NbV3 (Fm-3m)

NbV3 was built from V (Im-3m) by replacing 25% of the V by Nb in an ordered pattern.

How was it computed?
VASP relaxed the cell in PBE, with PBE PAW potentials (V_sv, Nb_sv), a 500 eV cutoff, Gaussian smearing of 0.1 eV. A copy was also relaxed with the machine-learned potential PET-OMAD-S.

Computing times, on virtual CPUs of a shared server
Method | k-points | One run
PBE (VASP) | 10×10×10 | 24 s on 1 CPU
PET-OMAD-S | n/a | under 1 s on 1 CPU
One run is the wall time to compute the 4-atom cell from scratch, at fixed geometry with those k-points, plus any analysis of its bands, orbitals and charges, which differs between methods.

PBE: This metal's shear constants change too much with the k-mesh or smearing to give. The plasma energy is the unscreened one, from the bands' slopes on the Fermi surface, which was sampled on a fine grid of its own, and not on the k-mesh. It is not the plasmon's energy, which is shifted by transitions between bands. Among metals that have been measured, Drude fits to optical data mostly come within 10% of such values for simple and noble metals. They are up to about 40% lower for transition metals and their compounds, and lower still for strongly correlated ones. The product ρλ of resistivity and mean free path follows from the Fermi surface alone, which was sampled on a fine grid of its own, and not on the k-mesh. It assumes one mean free path λ for all electrons, and gives neither ρ nor λ by itself. The smaller it is, the less resistivity a thin film's or wire's surfaces add. As a guide to real films it is rough: among metals that have been measured, fits to resistivity against thickness match it for some, and are larger for most, at times tenfold.

Where are the atoms?
data_NbV3
_symmetry_space_group_name_H-M 'Fm-3m'
_symmetry_Int_Tables_number 225
_cell_length_a 6.167
_cell_length_b 6.167
_cell_length_c 6.167
_cell_angle_alpha 90
_cell_angle_beta 90
_cell_angle_gamma 90
loop_
_atom_site_label
_atom_site_fract_x
_atom_site_fract_y
_atom_site_fract_z
Nb1 0 0 0
V1 0.25 0.25 0.25
V2 0 0 0.5

What does the calculation predict?
Property | PBE | PET-OMAD-S
Formation energy (eV/atom) | 0.046 | 0.047
Volume per atom (Å³) | 14.66 | 14.09
Drude plasma energy (mean over directions), in eV | 7.34 | n/a
Resistivity times mean free path, ρλ (mean over directions), in 10⁻¹⁶ Ω m² | 3.87 | n/a

It has no band gap in PBE, and the states at the Fermi level are mainly V d.

What is known of its stability?
At 0 K, PBE finds no imaginary vibration at the zone centre, though PET-OMAD-S finds almost no stiffness against one strain. In PBE it is unstable against its elements.